Relaxed structures: InGa3Al2N6

One point defect at a time was put into InGa3Al2N6: N vacancy (next to 1 Al, 2 Ga and 1 In); In-on-Ga antisite (site 1 of 2); Ga vacancy (site 2 of 2). The perfect cell has 24 atoms. Its lattice was held, and the atoms relaxed.

InGa3Al2N6 (P2), relaxed in r2SCAN (VASP):
{"group": "P2", "cell": {"a": 4.541, "b": 4.54, "c": 7.179, "beta": 108.44}, "sites": [["Al", "2e", 0.329, 0, 0.658], ["Ga", "1a", 0, 0.9998, 0], ["Ga", "2e", 0.17, 0.5001, 0.3401], ["In", "1c", 0.5, 0.5, 0], ["N", "1b", 0, 0.2424, 0.5], ["N", "1d", 0.5, 0.7576, 0.5], ["N", "2e", 0.1489, 0.7722, 0.8158], ["N", "2e", 0.333, 0.2278, 0.1842]]}

InGa3Al2N6 (started in P2), relaxed in PBEsol (VASP) (doubtful: it relaxed to a cell whose proportions differ from the given one's by over 8%):
{"group": "C222", "cell": {"a": 4.543, "b": 13.6, "c": 4.534}, "sites": [["Al", "4g", 0, 0.3291, 0], ["Ga", "2a", 0, 0, 0], ["Ga", "4h", 0, 0.1699, 0.5], ["In", "2c", 0, 0.5, 0.5], ["N", "4k", 0.25, 0.25, 0.244], ["N", "8l", 0.2399, 0.0918, 0.7717]]}

A neutral N vacancy (next to 1 Al, 2 Ga and 1 In) in InGa3Al2N6 (P2), 24-atom cell, spin-polarized, relaxed in r2SCAN (VASP):
23
Lattice="4.5415 0 4.5405 -4.5415 0 4.5405 2.2707 -6.8108 0" pbc="T T T"
Ga -0.011 -0.009 0.029
N 1.16 -5.57 1.054
N 1.14 -1.192 1.081
Ga 0.028 -2.326 2.234
Ga 2.269 -4.549 2.291
In -2.284 -0.013 2.289
N -1.181 -5.556 3.531
N 3.385 -5.62 3.484
N 1.145 -3.437 3.46
N -1.109 -1.345 3.454
N 3.428 -1.206 3.48
Al -0.09 -4.397 4.494
Al 2.28 -2.32 4.525
Ga 0.011 -0.111 4.469
Al 4.513 -4.523 4.556
Al -2.29 -2.304 4.579
N 3.374 -3.443 5.641
N 1.105 -1.29 5.587
N -1.155 -3.403 5.676
In 0.262 -6.603 6.613
Ga -0.009 -2.307 6.842
Ga 2.194 -4.467 6.879
N 1.092 -3.366 8.066

A neutral N vacancy (next to 1 Al, 2 Ga and 1 In) in InGa3Al2N6 (P2), 24-atom cell, spin-polarized, relaxed in PBEsol (VASP) (doubtful: it relaxed to a cell whose proportions differ from the given one's by over 8%):
23
Lattice="4.5431 0 4.5337 -4.5431 0 4.5337 2.2715 -6.7998 0" pbc="T T T"
Ga -0.012 -0.011 0.03
N 1.166 -5.564 1.054
N 1.135 -1.19 1.082
Ga 0.027 -2.322 2.235
Ga 2.27 -4.539 2.285
In -2.284 -0.011 2.286
N 1.144 -3.433 3.449
N -1.192 -5.555 3.522
N 3.378 -5.611 3.478
N -1.103 -1.33 3.452
N 3.431 -1.2 3.471
Al 4.518 -4.516 4.547
Al -0.081 -4.41 4.499
Al 2.279 -2.314 4.518
Ga 0.015 -0.103 4.463
Al -2.288 -2.3 4.571
N 3.375 -3.436 5.639
N 1.098 -1.28 5.581
N -1.154 -3.399 5.674
In 0.251 -6.594 6.606
Ga -0.01 -2.299 6.829
Ga 2.204 -4.466 6.865
N 1.095 -3.362 8.037

A neutral In-on-Ga antisite (site 1 of 2) in InGa3Al2N6 (P2), 24-atom cell, relaxed in r2SCAN (VASP):
24
Lattice="4.5415 0 4.5405 -4.5415 0 4.5405 2.2707 -6.8108 0" pbc="T T T"
Ga 2.269 -6.786 0.027
N 1.1 -1.258 1.034
N 1.17 -5.561 1.063
In 4.517 -6.777 2.267
Ga 2.246 -4.494 2.266
Ga 0.002 -2.316 2.272
In -2.247 -0.016 2.273
N 1.133 -3.4 3.442
N -1.161 -5.595 3.494
N 3.354 -5.518 3.496
N -1.089 -1.266 3.516
N 3.374 -1.156 3.586
Ga 2.273 -6.779 4.513
Al -0.003 -4.506 4.514
Al -2.268 -2.347 4.541
Al 2.268 -2.317 4.539
Al 4.545 -4.502 4.567
N 1.155 -1.165 5.485
N 1.178 -5.552 5.57
N -1.198 -3.494 5.562
N 3.403 -3.403 5.644
Ga 2.296 -4.526 6.814
In -0.002 -2.309 6.812
N 1.205 -3.497 8.053

A neutral In-on-Ga antisite (site 1 of 2) in InGa3Al2N6 (P2), 24-atom cell, relaxed in PBEsol (VASP) (doubtful: it relaxed to a cell whose proportions differ from the given one's by over 8%):
24
Lattice="4.5431 0 4.5337 -4.5431 0 4.5337 2.2715 -6.7998 0" pbc="T T T"
Ga 2.272 -6.774 0.028
N 1.095 -1.252 1.036
N 1.176 -5.555 1.064
In 4.519 -6.767 2.265
Ga 2.248 -4.489 2.262
Ga 0.002 -2.31 2.269
In -2.248 -0.016 2.268
N 1.134 -3.395 3.429
N -1.165 -5.59 3.487
N 3.35 -5.512 3.488
N -1.085 -1.259 3.508
N 3.38 -1.15 3.581
Ga 2.27 -6.767 4.505
Al -0.002 -4.5 4.507
Al -2.27 -2.339 4.535
Al 2.27 -2.315 4.532
Al 4.545 -4.496 4.56
N 1.151 -1.158 5.475
N 1.182 -5.547 5.565
N -1.199 -3.489 5.56
N 3.404 -3.398 5.644
Ga 2.296 -4.522 6.805
In -0.001 -2.303 6.801
N 1.207 -3.493 8.035

A neutral Ga vacancy (site 2 of 2) in InGa3Al2N6 (P2), 24-atom cell, spin-polarized, relaxed in r2SCAN (VASP):
23
Lattice="4.5415 0 4.5405 -4.5415 0 4.5405 2.2707 -6.8108 0" pbc="T T T"
N 1.039 -5.38 1.169
N 1.232 -1.43 1.169
Ga 2.291 -4.462 2.29
Ga -0.02 -2.349 2.29
N -1.069 -5.422 3.384
N 3.34 -1.388 3.384
N 3.36 -5.545 3.512
N 1.135 -3.405 3.462
N -1.089 -1.266 3.512
Al 4.505 -4.426 4.518
Al -2.234 -2.385 4.518
Ga 0 0 4.537
Al 0.024 -4.489 4.553
Al 2.246 -2.321 4.553
N 1.185 -5.565 5.568
N -1.106 -3.441 5.635
N 3.377 -3.37 5.635
N 1.086 -1.246 5.568
In 0.002 -6.77 6.817
Ga 2.258 -4.491 6.79
Ga 0.013 -2.319 6.79
In 2.269 -0.04 6.817
N 1.135 -3.405 7.961

A neutral Ga vacancy (site 2 of 2) in InGa3Al2N6 (P2), 24-atom cell, spin-polarized, relaxed in PBEsol (VASP) (doubtful: it relaxed to a cell whose proportions differ from the given one's by over 8%):
23
Lattice="4.5431 0 4.5337 -4.5431 0 4.5337 2.2715 -6.7998 0" pbc="T T T"
N 1.046 -5.373 1.166
N 1.225 -1.427 1.166
Ga 2.286 -4.461 2.283
Ga -0.015 -2.339 2.283
N -1.08 -5.42 3.382
N 3.351 -1.38 3.382
N 3.356 -5.541 3.501
N 1.136 -3.4 3.455
N -1.084 -1.259 3.501
Al 0.022 -4.487 4.549
Al 4.509 -4.425 4.512
Al -2.238 -2.375 4.512
Al 2.249 -2.313 4.549
Ga 0 0 4.527
N 1.188 -5.563 5.564
N -1.107 -3.433 5.637
N 3.379 -3.367 5.637
N 1.083 -1.237 5.564
In -0.005 -6.772 6.802
Ga 2.258 -4.491 6.783
Ga 0.014 -2.309 6.783
In 2.277 -0.028 6.802
N 1.136 -3.4 7.94
